Relaxed structures: NbMoN2

The amount of C in NbMoN2 was varied, by putting it in place of one N atom (next to 2 Mo and 4 Nb) in cells of 32, 16 and 8 atoms. In each cell the atoms and the lattice relaxed.

NbMoN2 (Pmm2), relaxed in PBE+rVV10L (VASP):
{"group": "Pmm2", "cell": {"a": 2.857, "b": 2.909, "c": 5.043}, "sites": [["Mo", "1c", 0.5, 0, 0.6684], ["N", "1a", 0, 0, 0.3341], ["N", "1b", 0, 0.5, 0.8316], ["Nb", "1d", 0.5, 0.5, 0.1659]]}

C substituting for N (next to 2 Mo and 4 Nb) in NbMoN2 (Pmm2), 6.25% C, relaxed in PBEsol (Quantum ESPRESSO):
{"group": "Fmm2", "cell": {"a": 11.317, "b": 11.576, "c": 10.027}, "sites": [["C", "4a", 0, 0, 0.1701], ["Mo", "8d", 0.1248, 0, 0.3337], ["Mo", "8d", 0.125, 0, 0.8334], ["Mo", "16e", 0.125, 0.2499, 0.3336], ["N", "4a", 0, 0, 0.668], ["N", "8b", 0.25, 0.25, 0.1684], ["N", "8c", 0, 0.1249, 0.4162], ["N", "8c", 0, 0.1258, 0.9151], ["N", "8c", 0, 0.2497, 0.6675], ["N", "8d", 0.2499, 0, 0.6677], ["N", "16e", 0.2496, 0.1251, 0.4149], ["Nb", "16e", 0.1249, 0.1254, 0.0828], ["Nb", "16e", 0.125, 0.125, 0.5832]]}

C substituting for N (next to 2 Mo and 4 Nb) in NbMoN2 (Pmm2), 12.5% C, relaxed in PBEsol (Quantum ESPRESSO):
{"group": "Fmm2", "cell": {"a": 5.799, "b": 11.303, "c": 10.042}, "sites": [["C", "4a", 0, 0, 0.83], ["Mo", "8c", 0, 0.1247, 0.667], ["Mo", "8c", 0, 0.125, 0.1666], ["N", "4a", 0, 0, 0.3323], ["N", "8b", 0.25, 0.25, 0.0857], ["N", "8c", 0, 0.2498, 0.8315], ["N", "8d", 0.2491, 0, 0.5842], ["Nb", "16e", 0.2496, 0.1249, 0.417]]}

C substituting for N (next to 2 Mo and 4 Nb) in NbMoN2 (Pmm2), 25% C, relaxed in PBEsol (Quantum ESPRESSO):
8
Lattice="-2.8194 2.9136 0 -2.8194 -2.9136 0 2.8194 0 5.0325" pbc="T T T"
Nb -1.41 -1.457 0.836
Nb -1.41 1.457 0.836
N -2.819 0 1.69
C 0 0 1.724
Mo -1.41 0 3.349
Mo 1.41 0 3.349
N 0 -1.439 4.172
N 0 1.439 4.172

C substituting for N (next to 2 Mo and 4 Nb) in NbMoN2 (Pmm2), 25% C, relaxed in PBE+rVV10L (VASP):
8
Lattice="-2.8415 2.9354 0 -2.8415 -2.9354 0 2.8415 0 5.0672" pbc="T T T"
Nb -1.421 -1.468 0.843
Nb -1.421 1.468 0.843
N -2.842 0 1.698
C 0 0 1.733
Mo -1.421 0 3.372
Mo 1.421 0 3.372
N 0 -1.45 4.204
N 0 1.45 4.204
